Crystal record: KSrRhH6 (F-43m)

The starting structure is a calculated one, made by putting other elements into a structure from the Materials Project or the Crystallography Open Database and relaxing it with the learned potential PET-OMat.

Method
The geometry is from HSE06 (our DFT code, 420 eV cutoff) under symmetry constraints. Values from r2SCAN (our DFT code), the machine-learned potential PET-OMat-S and r2SCAN+D3(BJ)-ATM (our DFT code) follow a separate relaxation.

Computing times, on virtual CPUs of a shared AMD EPYC server
Method | k-points | One run
HSE06 (our DFT code) | 6×6×6 | 37 s on 2 CPUs
HSE06 (VASP) | 3×3×3 | not given
r2SCAN (our DFT code) | 6×6×6 | 19 s on 1 CPU
r2SCAN+D3(BJ)-ATM (our DFT code) | 6×6×6 | 14 s on 1 CPU
mBEEF (VASP) | 6×6×6 | not given
HISS (our DFT code) | 3×3×3 | 32 s on 1 CPU
PET-OMat-S | n/a | under 1 s on 1 CPU
One run is the wall time to compute the 9-atom cell from scratch, at fixed geometry with those k-points, plus any analysis of its bands, orbitals and charges, which differs between methods. Semilocal runs correct the energies, forces and stresses of HSE06 (VASP) and HISS (our DFT code) for a coarse k-mesh, and a single run's time leaves them out.

Structure
Cubic, F-43m (No. 216), with a = 7.743 Å
H 24g (0.036, 1/4, 1/4)
K 4a (0, 0, 0)
Sr 4b (0, 0, 1/2)
Rh 4c (1/4, 1/4, 1/4)

Properties
Property | Method and value
Band gap (eV) | HSE06 gives 4.38, r2SCAN gives 3.36, r2SCAN+D3(BJ)-ATM gives 3.37
Formation energy (eV/atom) | HSE06 gives −0.582, r2SCAN gives −0.574, PET-OMat-S gives −0.498, r2SCAN+D3(BJ)-ATM gives −0.592
Volume per atom (Å³) | HSE06 gives 12.90, r2SCAN gives 12.84, PET-OMat-S gives 13.08, r2SCAN+D3(BJ)-ATM gives 12.61
Bulk modulus (GPa) | PET-OMat-S gives 32
Harmonic-mean electron mass (m_e) | r2SCAN gives 0.597, r2SCAN+D3(BJ)-ATM gives 0.593
Shear modulus (GPa) | PET-OMat-S gives 17
Debye temperature from elasticity (K) | PET-OMat-S gives 320
Highest TO phonon at Γ (cm⁻¹) | PET-OMat-S gives 1852

In HSE06 the gap is indirect.

Stability
At 0 K, PBEsol in our DFT code finds no imaginary vibration at the zone centre.